AgZn2GaO4 (Aem2)

This crystal was modelled from AgZn2GaO4 (I-42m) by rearranging the Zn and Ga atoms into a pattern of space group Aem2.

How was it computed?
We optimised the atoms and lattice with plane-wave r2SCAN in VASP, keeping the symmetry. We then ran the hybrid HSE06 (VASP) on the result. For comparison we relaxed it with PBEsol (VASP) and the machine-learned potential SevenNet-0.

Computing times, on virtual CPUs of a shared AMD EPYC server
Method | k-points | One run
r2SCAN (VASP) | 6×6×5 | 5.3 min on 16 CPUs
PBEsol (VASP) | 6×6×5 | 2.6 min on 6 CPUs
r2SCAN+rVV10 (VASP) | 6×6×5 | 10 min on 8 CPUs
MVS (VASP) | 6×6×5 | 6.1 min on 8 CPUs
HSE06 (VASP) | 4×4×3 | 59 min on 16 CPUs
SevenNet-0 | n/a | under 1 s on 1 CPU
One run is the wall time to compute the 16-atom cell from scratch, at fixed geometry with those k-points, plus any analysis of its bands, orbitals and charges, which differs between methods.

Optical values are for the mean permittivity over polarisations, from direct transitions, broadened by 0.1 eV or more, and lack excitons, local fields and phonons. They have a k-mesh of their own (8×8×8), which can leave them a few per cent off. The onset of absorption is not the band gap. In tests on known crystals, it was typically 23% too low in PBEsol and 8% too low in r2SCAN. For HSE06 they come from the transitions of r2SCAN, all moved by the difference between the direct gaps, which can jump by a few tenths of an eV where that gap changes its k-point or its bands. In tests on transparent crystals, the index at 589 nm was typically 11% too high in PBEsol and 6% too high in r2SCAN, and 3 or 4% off with the hybrid HSE06. In tests on known crystals, the index and extinction at 193 nm were typically 0.1 off, and at times 0.6. A method whose gap is too narrow can find absorption in a crystal that is really transparent at that wavelength.

Where are the atoms?
Orthorhombic, Aem2 (No. 39), with a = 6.587 Å, b = 6.486 Å, c = 9.505 Å
O 8d (0.266, 0.030, 0.106), 4c (0.046, 1/4, 0.393), 4c (0.481, 1/4, 0.395)
Zn 4a (0, 0, 0.002), 4c (0.256, 1/4, 0.250)
Ga 4b (1/2, 0, 0.500)
Ag 4c (0.215, 1/4, 0.749)

Zn has 4 O at 1.94 to 2.02 Å; Ga has 4 O at 1.85 to 1.91 Å; Ag has 4 O at 2.20 to 2.44 Å.

What is known of its stability?
At 0 K, SevenNet-0 finds no imaginary vibration at the zone centre. In r2SCAN another ordering, of space group Fmm2, lies 37 meV/atom lower.

What does the calculation predict?
Property | r2SCAN | HSE06 | PBEsol | SevenNet-0
Band gap (eV) | 0.44 | 1.55 | 0.11 | n/a
Formation energy (eV/atom) | −1.435 | n/a | −1.287 | −1.269
Volume per atom (Å³) | 12.69 | n/a | 12.58 | 13.26
Onset of strong absorption (10 per μm), in eV | 2.81 | n/a | 2.29 | n/a
Reflectance at 589 nm (%) | 13.2 | 13.4 | 15.0 | n/a
Refractive index at 589 nm | 2.07 | 2.11 | 2.16 | n/a
Extinction coefficient at 193 nm | 0.56 | 0.44 | 0.74 | n/a

In r2SCAN the gap is nearly direct in this ordered cell; the valence edge is mainly O p and Ag d.